Relaxed structures: CdZn2STe2

Biaxial strain was applied to CdZn2STe2 in the (001) plane. Positive strain is tensile. Indices refer to the conventional cell of the ordered crystal (C222). The atoms and the rest of the lattice relaxed, so that the only stress is the imposed one.

CdZn2STe2 (C222), relaxed in PBEsol (our DFT code):
{"group": "C222", "cell": {"a": 4.199, "b": 7.166, "c": 9.551}, "sites": [["Cd", "2b", 0, 0.5, 0], ["S", "2c", 0, 0.5, 0.5], ["Te", "4k", 0.25, 0.25, 0.1953], ["Zn", "4k", 0.25, 0.25, 0.636]]}

CdZn2STe2 (C222), relaxed in LDA (SIESTA):
{"group": "C222", "cell": {"a": 4.176, "b": 7.092, "c": 9.559}, "sites": [["Cd", "2b", 0, 0.5, 0], ["S", "2c", 0, 0.5, 0.5], ["Te", "4k", 0.25, 0.25, 0.1946], ["Zn", "4k", 0.25, 0.25, 0.6355]]}

CdZn2STe2 (C222), -2% biaxial strain in the (001) plane, relaxed in HSE06 (our DFT code):
{"group": "C222", "cell": {"a": 4.168, "b": 7.081, "c": 9.875}, "sites": [["Cd", "2b", 0, 0.5, 0], ["S", "2c", 0, 0.5, 0.5], ["Te", "4k", 0.25, 0.25, 0.194], ["Zn", "4k", 0.25, 0.25, 0.6384]]}

CdZn2STe2 (C222), -2% biaxial strain in the (001) plane, relaxed in PBEsol (our DFT code):
{"group": "C222", "cell": {"a": 4.115, "b": 7.022, "c": 9.732}, "sites": [["Cd", "2b", 0, 0.5, 0], ["S", "2c", 0, 0.5, 0.5], ["Te", "4k", 0.25, 0.25, 0.1954], ["Zn", "4k", 0.25, 0.25, 0.6362]]}

CdZn2STe2 (C222), -2% biaxial strain in the (001) plane, relaxed in r2SCAN (our DFT code):
{"group": "C222", "cell": {"a": 4.14, "b": 7.093, "c": 9.869}, "sites": [["Cd", "2b", 0, 0.5, 0], ["S", "2c", 0, 0.5, 0.5], ["Te", "4k", 0.25, 0.25, 0.1948], ["Zn", "4k", 0.25, 0.25, 0.6373]]}

CdZn2STe2 (C222), -2% biaxial strain in the (001) plane, relaxed in LDA (SIESTA):
{"group": "C222", "cell": {"a": 4.092, "b": 6.95, "c": 9.746}, "sites": [["Cd", "2b", 0, 0.5, 0], ["S", "2c", 0, 0.5, 0.5], ["Te", "4k", 0.25, 0.25, 0.1946], ["Zn", "4k", 0.25, 0.25, 0.6359]]}

CdZn2STe2 (C222), -1% biaxial strain in the (001) plane, relaxed in HSE06 (our DFT code):
{"group": "C222", "cell": {"a": 4.211, "b": 7.153, "c": 9.793}, "sites": [["Cd", "2b", 0, 0.5, 0], ["S", "2c", 0, 0.5, 0.5], ["Te", "4k", 0.25, 0.25, 0.1939], ["Zn", "4k", 0.25, 0.25, 0.6385]]}

CdZn2STe2 (C222), -1% biaxial strain in the (001) plane, relaxed in PBEsol (our DFT code):
{"group": "C222", "cell": {"a": 4.157, "b": 7.094, "c": 9.641}, "sites": [["Cd", "2b", 0, 0.5, 0], ["S", "2c", 0, 0.5, 0.5], ["Te", "4k", 0.25, 0.25, 0.1954], ["Zn", "4k", 0.25, 0.25, 0.6361]]}

CdZn2STe2 (C222), -1% biaxial strain in the (001) plane, relaxed in r2SCAN (our DFT code):
{"group": "C222", "cell": {"a": 4.182, "b": 7.165, "c": 9.786}, "sites": [["Cd", "2b", 0, 0.5, 0], ["S", "2c", 0, 0.5, 0.5], ["Te", "4k", 0.25, 0.25, 0.1947], ["Zn", "4k", 0.25, 0.25, 0.6373]]}

CdZn2STe2 (C222), -1% biaxial strain in the (001) plane, relaxed in LDA (SIESTA):
{"group": "C222", "cell": {"a": 4.134, "b": 7.021, "c": 9.653}, "sites": [["Cd", "2b", 0, 0.5, 0], ["S", "2c", 0, 0.5, 0.5], ["Te", "4k", 0.25, 0.25, 0.1946], ["Zn", "4k", 0.25, 0.25, 0.6358]]}

CdZn2STe2 (C222), +1% biaxial strain in the (001) plane, relaxed in HSE06 (our DFT code):
{"group": "C222", "cell": {"a": 4.296, "b": 7.297, "c": 9.627}, "sites": [["Cd", "2b", 0, 0.5, 0], ["S", "2c", 0, 0.5, 0.5], ["Te", "4k", 0.25, 0.25, 0.1938], ["Zn", "4k", 0.25, 0.25, 0.6386]]}

CdZn2STe2 (C222), +1% biaxial strain in the (001) plane, relaxed in PBEsol (our DFT code):
{"group": "C222", "cell": {"a": 4.241, "b": 7.237, "c": 9.461}, "sites": [["Cd", "2b", 0, 0.5, 0], ["S", "2c", 0, 0.5, 0.5], ["Te", "4k", 0.25, 0.25, 0.1953], ["Zn", "4k", 0.25, 0.25, 0.6359]]}

CdZn2STe2 (C222), +1% biaxial strain in the (001) plane, relaxed in r2SCAN (our DFT code):
{"group": "C222", "cell": {"a": 4.267, "b": 7.31, "c": 9.622}, "sites": [["Cd", "2b", 0, 0.5, 0], ["S", "2c", 0, 0.5, 0.5], ["Te", "4k", 0.25, 0.25, 0.1946], ["Zn", "4k", 0.25, 0.25, 0.6373]]}

CdZn2STe2 (C222), +1% biaxial strain in the (001) plane, relaxed in LDA (SIESTA):
{"group": "C222", "cell": {"a": 4.217, "b": 7.163, "c": 9.467}, "sites": [["Cd", "2b", 0, 0.5, 0], ["S", "2c", 0, 0.5, 0.5], ["Te", "4k", 0.25, 0.25, 0.1947], ["Zn", "4k", 0.25, 0.25, 0.6353]]}

CdZn2STe2 (C222), +2% biaxial strain in the (001) plane, relaxed in HSE06 (our DFT code):
{"group": "C222", "cell": {"a": 4.338, "b": 7.37, "c": 9.545}, "sites": [["Cd", "2b", 0, 0.5, 0], ["S", "2c", 0, 0.5, 0.5], ["Te", "4k", 0.25, 0.25, 0.1938], ["Zn", "4k", 0.25, 0.25, 0.6386]]}

CdZn2STe2 (C222), +2% biaxial strain in the (001) plane, relaxed in PBEsol (our DFT code):
{"group": "C222", "cell": {"a": 4.283, "b": 7.309, "c": 9.369}, "sites": [["Cd", "2b", 0, 0.5, 0], ["S", "2c", 0, 0.5, 0.5], ["Te", "4k", 0.25, 0.25, 0.1953], ["Zn", "4k", 0.25, 0.25, 0.6358]]}

CdZn2STe2 (C222), +2% biaxial strain in the (001) plane, relaxed in r2SCAN (our DFT code):
{"group": "C222", "cell": {"a": 4.309, "b": 7.382, "c": 9.539}, "sites": [["Cd", "2b", 0, 0.5, 0], ["S", "2c", 0, 0.5, 0.5], ["Te", "4k", 0.25, 0.25, 0.1945], ["Zn", "4k", 0.25, 0.25, 0.6373]]}

CdZn2STe2 (C222), +2% biaxial strain in the (001) plane, relaxed in LDA (SIESTA):
{"group": "C222", "cell": {"a": 4.259, "b": 7.234, "c": 9.372}, "sites": [["Cd", "2b", 0, 0.5, 0], ["S", "2c", 0, 0.5, 0.5], ["Te", "4k", 0.25, 0.25, 0.1948], ["Zn", "4k", 0.25, 0.25, 0.635]]}

CdZn2STe2 (C222), +2% biaxial strain in the (001) plane, other dimensions held, relaxed in HSE06 (our DFT code):
{"group": "C222", "cell": {"a": 4.338, "b": 7.37, "c": 9.71}, "sites": [["Cd", "2b", 0, 0.5, 0], ["S", "2c", 0, 0.5, 0.5], ["Te", "4k", 0.25, 0.25, 0.1935], ["Zn", "4k", 0.25, 0.25, 0.6391]]}

CdZn2STe2 (C222), +2% biaxial strain in the (001) plane, other dimensions held, relaxed in PBEsol (our DFT code):
{"group": "C222", "cell": {"a": 4.283, "b": 7.309, "c": 9.551}, "sites": [["Cd", "2b", 0, 0.5, 0], ["S", "2c", 0, 0.5, 0.5], ["Te", "4k", 0.25, 0.25, 0.1951], ["Zn", "4k", 0.25, 0.25, 0.6365]]}

CdZn2STe2 (C222), +2% biaxial strain in the (001) plane, other dimensions held, relaxed in r2SCAN (our DFT code):
{"group": "C222", "cell": {"a": 4.309, "b": 7.382, "c": 9.704}, "sites": [["Cd", "2b", 0, 0.5, 0], ["S", "2c", 0, 0.5, 0.5], ["Te", "4k", 0.25, 0.25, 0.1944], ["Zn", "4k", 0.25, 0.25, 0.6379]]}

CdZn2STe2 (C222), +2% biaxial strain in the (001) plane, other dimensions held, relaxed in LDA (SIESTA):
{"group": "C222", "cell": {"a": 4.259, "b": 7.234, "c": 9.56}, "sites": [["Cd", "2b", 0, 0.5, 0], ["S", "2c", 0, 0.5, 0.5], ["Te", "4k", 0.25, 0.25, 0.1944], ["Zn", "4k", 0.25, 0.25, 0.636]]}
